Relaxed structures: Sn7GeO8

In Sn7GeO8, every Sn atom was replaced by Zn or Pb. Each began in the structure of Sn7GeO8, and the atoms and the lattice relaxed within its symmetry.

Sn7GeO8 (Cm), unstable to distortion according to a learned potential, relaxed in LDA (CP2K):
{"group": "Cm", "cell": {"a": 4.983, "b": 4.531, "c": 23.297, "beta": 90.86}, "sites": [["Ge", "2a", 0.0314, 0.5, 0.6361], ["O", "2a", 0.0161, 0.5, 0.4792], ["O", "2a", 0.0247, 0, 0.908], ["O", "2a", 0.0311, 0.5, 0.2253], ["O", "2a", 0.0538, 0, 0.4156], ["O", "2a", 0.4051, 0.5, 0.6565], ["O", "2a", 0.4722, 0, 0.7181], ["O", "2a", 0.4847, 0.5, 0.1618], ["O", "2a", 0.4868, 0, 0.9716], ["Sn", "2a", 0.0648, 0.5, 0.1347], ["Sn", "2a", 0.0702, 0, 0.9995], ["Sn", "2a", 0.0986, 0, 0.507], ["Sn", "2a", 0.3985, 0.5, 0.7467], ["Sn", "2a", 0.4407, 0, 0.8811], ["Sn", "2a", 0.4516, 0.5, 0.2532], ["Sn", "2a", 0.4696, 0, 0.3886]]}

Zn7GeO8 (Cm), relaxed in LDA (CP2K):
{"group": "Cm", "cell": {"a": 4.121, "b": 4.049, "c": 19.7, "beta": 95.83}, "sites": [["Ge", "2a", 0.3254, 0, 0.6412], ["O", "2a", 0.0219, 0, 0.1155], ["O", "2a", 0.083, 0.5, 0.2401], ["O", "2a", 0.144, 0, 0.3647], ["O", "2a", 0.2042, 0.5, 0.4891], ["O", "2a", 0.2853, 0.5, 0.6575], ["O", "2a", 0.3364, 0, 0.74], ["O", "2a", 0.4015, 0.5, 0.866], ["O", "2a", 0.462, 0, 0.9908], ["Zn", "2a", 0.0336, 0.5, 0.1394], ["Zn", "2a", 0.0946, 0, 0.264], ["Zn", "2a", 0.1552, 0.5, 0.3886], ["Zn", "2a", 0.2111, 0, 0.5162], ["Zn", "2a", 0.3549, 0.5, 0.7653], ["Zn", "2a", 0.4135, 0, 0.8901], ["Zn", "2a", 0.4736, 0.5, 0.0147]]}

Pb7GeO8 (Cm), relaxed in LDA (CP2K):
{"group": "Cm", "cell": {"a": 4.988, "b": 4.786, "c": 23.106, "beta": 90.52}, "sites": [["Ge", "2a", 0.4909, 0, 0.6359], ["O", "2a", 0.0677, 0, 0.9039], ["O", "2a", 0.0705, 0.5, 0.9741], ["O", "2a", 0.0924, 0, 0.4137], ["O", "2a", 0.0944, 0.5, 0.484], ["O", "2a", 0.356, 0.5, 0.6533], ["O", "2a", 0.4047, 0, 0.7168], ["O", "2a", 0.434, 0.5, 0.159], ["O", "2a", 0.4372, 0, 0.2291], ["Pb", "2a", 0.0109, 0.5, 0.8805], ["Pb", "2a", 0.0171, 0, 0.9991], ["Pb", "2a", 0.0353, 0.5, 0.3904], ["Pb", "2a", 0.0416, 0, 0.5089], ["Pb", "2a", 0.4662, 0.5, 0.7446], ["Pb", "2a", 0.4885, 0, 0.1356], ["Pb", "2a", 0.4927, 0.5, 0.2542]]}

Pb7GeO8 (Cm), held on the lattice of Sn7GeO8, relaxed in rev-vdW-DF2 (VASP):
{"group": "Cm", "cell": {"a": 5.09, "b": 4.612, "c": 23.962, "beta": 90.75}, "sites": [["Ge", "2a", 0.488, 0, 0.6366], ["O", "2a", 0.0008, 0, 0.1596], ["O", "2a", 0.0182, 0.5, 0.4828], ["O", "2a", 0.0208, 0.5, 0.9727], ["O", "2a", 0.0283, 0.5, 0.2277], ["O", "2a", 0.0376, 0, 0.4146], ["O", "2a", 0.0402, 0, 0.9046], ["O", "2a", 0.358, 0.5, 0.6545], ["O", "2a", 0.4066, 0, 0.7165], ["Pb", "2a", 0.049, 0.5, 0.1339], ["Pb", "2a", 0.0615, 0, 0.5102], ["Pb", "2a", 0.0668, 0, 0.0003], ["Pb", "2a", 0.4651, 0.5, 0.746], ["Pb", "2a", 0.4832, 0.5, 0.2553], ["Pb", "2a", 0.4863, 0, 0.3889], ["Pb", "2a", 0.4897, 0, 0.8789]]}

Pb7GeO8 (Cm), held on the lattice of Sn7GeO8, relaxed in LDA (CP2K):
{"group": "Cm", "cell": {"a": 4.985, "b": 4.53, "c": 23.3, "beta": 90.7}, "sites": [["Ge", "2a", 0.4878, 0, 0.6355], ["O", "2a", 0.0015, 0, 0.1597], ["O", "2a", 0.0171, 0.5, 0.4831], ["O", "2a", 0.0204, 0.5, 0.9726], ["O", "2a", 0.0294, 0.5, 0.2276], ["O", "2a", 0.0377, 0, 0.415], ["O", "2a", 0.0405, 0, 0.9045], ["O", "2a", 0.3575, 0.5, 0.6544], ["O", "2a", 0.4033, 0, 0.7162], ["Pb", "2a", 0.0529, 0.5, 0.1338], ["Pb", "2a", 0.0638, 0, 0.5108], ["Pb", "2a", 0.0689, 0, 0.0003], ["Pb", "2a", 0.4664, 0.5, 0.7461], ["Pb", "2a", 0.4819, 0.5, 0.2555], ["Pb", "2a", 0.4834, 0, 0.3891], ["Pb", "2a", 0.4874, 0, 0.8787]]}
